Relaxed structures: FeIrMn2

A uniaxial stress strained FeIrMn2 along [001]. Positive strain is tensile. The atoms and the rest of the lattice relaxed, so that the only stress is the imposed one.

FeIrMn2 (Fm-3m), spin-polarized, relaxed in LDA (Quantum ESPRESSO):
{"group": "Fm-3m", "cell": {"a": 5.732}, "sites": [["Fe", "4a", 0, 0, 0], ["Ir", "4b", 0, 0, 0.5], ["Mn", "8c", 0.25, 0.25, 0.25]]}

FeIrMn2 (Fm-3m), -1% uniaxial strain along [001], spin-polarized, relaxed in PBE (GPAW):
{"group": "I4/mmm", "cell": {"a": 4.179, "c": 5.825}, "sites": [["Fe", "2a", 0, 0, 0], ["Ir", "2b", 0, 0, 0.5], ["Mn", "4d", 0, 0.5, 0.25]]}

FeIrMn2 (Fm-3m), -0.5% uniaxial strain along [001], spin-polarized, relaxed in PBE (GPAW):
{"group": "I4/mmm", "cell": {"a": 4.17, "c": 5.855}, "sites": [["Fe", "2a", 0, 0, 0], ["Ir", "2b", 0, 0, 0.5], ["Mn", "4d", 0, 0.5, 0.25]]}

FeIrMn2 (Fm-3m), +0.5% uniaxial strain along [001], spin-polarized, relaxed in PBE (GPAW):
{"group": "I4/mmm", "cell": {"a": 4.152, "c": 5.913}, "sites": [["Fe", "2a", 0, 0, 0], ["Ir", "2b", 0, 0, 0.5], ["Mn", "4d", 0, 0.5, 0.25]]}

FeIrMn2 (Fm-3m), +1% uniaxial strain along [001], spin-polarized, relaxed in PBE (GPAW):
{"group": "I4/mmm", "cell": {"a": 4.143, "c": 5.943}, "sites": [["Fe", "2a", 0, 0, 0], ["Ir", "2b", 0, 0, 0.5], ["Mn", "4d", 0, 0.5, 0.25]]}

FeIrMn2 (Fm-3m), +1% uniaxial strain along [001], spin-polarized, relaxed in LDA (Quantum ESPRESSO):
{"group": "I4/mmm", "cell": {"a": 4.035, "c": 5.789}, "sites": [["Fe", "2a", 0, 0, 0], ["Ir", "2b", 0, 0, 0.5], ["Mn", "4d", 0, 0.5, 0.25]]}

FeIrMn2 (Fm-3m), +1% uniaxial strain along [001], other dimensions held, spin-polarized, relaxed in PBE (GPAW):
{"group": "I4/mmm", "cell": {"a": 4.161, "c": 5.943}, "sites": [["Fe", "2a", 0, 0, 0], ["Ir", "2b", 0, 0, 0.5], ["Mn", "4d", 0, 0.5, 0.25]]}
